Computed properties of TiPtAuZn (I-4m2)

TiPtAuZn was built from TiPtNiZn (I-4m2) by replacing Ni by Au.

r2SCAN: meta-GGA DFT (our DFT code), gave the structure
PBEsol: plane-wave DFT (our DFT code), relaxed for itself

Computing times, on virtual CPUs of a shared AMD EPYC server
Method | k-points | One run
r2SCAN (our DFT code) | 12×12×12 | 1.7 min on 1 CPU
PBEsol (our DFT code) | 12×12×12 | 58 s on 1 CPU
mBEEF (VASP) | 12×12×12 | not given
r2SCAN+rVV10 (VASP) | 12×12×12 | not given
HSE06 (our DFT code) | 10×10×10 | 2.6 min on 6 CPUs
HISS+SOC (our DFT code) | 10×10×10 | 5.4 min on 16 CPUs
PBEsol+DMFT (w2dynamics) | 16×16×16 | not given
One run is the wall time to compute the 4-atom cell from scratch, at fixed geometry with those k-points, plus any analysis of its bands, orbitals and charges, which differs between methods. DMFT's k-points and times are for primitive cells, which can have fewer atoms, and one run covers its bands and all the iterations of its loop.

The cell's proportions changed by 35% as it relaxed. To within 0.02 Å, the relaxed crystal has the higher symmetry F-43m. A machine-learned potential finds that this structure, once disturbed, distorts and gains at least 27 meV per atom. In a test of crystals so near a higher symmetry, about one in twenty had stopped over 1 meV per atom short of its minimum. The plasma energy is the unscreened one, from the bands' slopes on the Fermi surface, which was sampled on a fine grid of its own, and not on the k-mesh. It is not the plasmon's energy, which is shifted by transitions between bands. Among metals that have been measured, Drude fits to optical data mostly come within 10% of such values for simple and noble metals. They are up to about 40% lower for transition metals and their compounds, and lower still for strongly correlated ones. The mean over directions is a root mean square. Spin-orbit coupling can matter with Au and Pt: in tests on metals with 5d elements, it lowered the plasma energy by 5% typically and 17% at most. The product ρλ of resistivity and mean free path follows from the Fermi surface alone, which was sampled on a fine grid of its own, and not on the k-mesh. It assumes one mean free path λ for all electrons, and gives neither ρ nor λ by itself. The smaller it is, the less resistivity a thin film's or wire's surfaces add. As a guide to real films it is rough: among metals that have been measured, fits to resistivity against thickness match it for some, and are larger for most, at times tenfold. The mean over directions is a harmonic one. Spin-orbit coupling can matter with Au and Pt: in tests on W and Pt, it raised ρλ by 10 to 25%.

Method | Formation energy (eV/atom) | Volume per atom (Å³) | Drude plasma energy (mean over directions), in eV | Resistivity times mean free path, ρλ (mean over directions), in 10⁻¹⁶ Ω m²
r2SCAN | −0.585 | 15.58 | 4.99 | 9.8
PBEsol | −0.547 | 15.29 | 4.75 | 9.8

It has no band gap in r2SCAN. It has none in HSE06 or HISS+SOC either. Dynamical mean-field theory (PBEsol+DMFT in w2dynamics; U = 3.7 eV and J = 0.57 eV on Ti d) describes the paramagnet at 600 K. Such results depend on U and J. The paramagnet is a Fermi liquid. It has a mass enhancement of 1.2 and no large unscreened d moment.

At 0 K, PBEsol finds no imaginary vibration at the zone centre, though the machine-learned potential MACE-MPA-0 finds almost no stiffness against one strain.

Tetragonal, I-4m2 (No. 119), with a = 4.452 Å, c = 6.288 Å
Ti 2a (0, 0, 0)
Au 2d (1/2, 0, 1/4)
Zn 2b (0, 0, 1/2)
Pt 2c (0, 1/2, 1/4)